Relaxed structures: CdZnW2O8

In CdZnW2O8, every Zn atom was replaced by Mg or Cu. Each began in the structure of CdZnW2O8, and the atoms and the lattice relaxed within its symmetry.

CdMgW2O8 (P2), relaxed in LDA (VASP):
{"group": "P2", "cell": {"a": 4.802, "b": 5.739, "c": 4.983, "beta": 91.01}, "sites": [["Cd", "1c", 0.5, 0.3206, 0], ["Mg", "1d", 0.5, 0.6755, 0.5], ["O", "2e", 0.2006, 0.0972, 0.1887], ["O", "2e", 0.2178, 0.8937, 0.6902], ["O", "2e", 0.2532, 0.3814, 0.6255], ["O", "2e", 0.2538, 0.6323, 0.1592], ["W", "1a", 0, 0.8195, 0], ["W", "1b", 0, 0.1753, 0.5]]}

CdCuW2O8 (P2), spin-polarized, unstable to distortion according to a learned potential, relaxed in LDA (VASP):
{"group": "P2", "cell": {"a": 4.745, "b": 5.778, "c": 4.955, "beta": 91.56}, "sites": [["Cd", "1c", 0.5, 0.3248, 0], ["Cu", "1d", 0.5, 0.6734, 0.5], ["O", "2e", 0.2012, 0.0959, 0.1873], ["O", "2e", 0.2208, 0.8921, 0.6899], ["O", "2e", 0.253, 0.3787, 0.6298], ["O", "2e", 0.2598, 0.6376, 0.1702], ["W", "1a", 0, 0.8209, 0], ["W", "1b", 0, 0.1721, 0.5]]}
